Relaxed structures: Ta

Films of Ta with (110) faces were cut to different thicknesses. Each has the bulk's composition, and bare surfaces. The in-plane lattice was held at the bulk's, and all atoms relaxed.

The (110) surface of Ta (Im-3m), 7.0 Å film, relaxed in PBEsol (GPAW):
3
Lattice="2.8443 0 0 -0.9481 2.6816 0 0 0 17.6417" pbc="T T F"
Ta 0.948 1.341 6.571
Ta 0 0 8.821
Ta 0.948 1.341 11.071

The (110) surface of Ta (Im-3m), 11.6 Å film, relaxed in PBEsol (GPAW):
5
Lattice="2.8443 0 0 -0.9481 2.6816 0 0 0 22.2834" pbc="T T F"
Ta 0.948 1.341 6.599
Ta 0 0 8.826
Ta 0.948 1.341 11.142
Ta 0 0 13.458
Ta 0.948 1.341 15.684
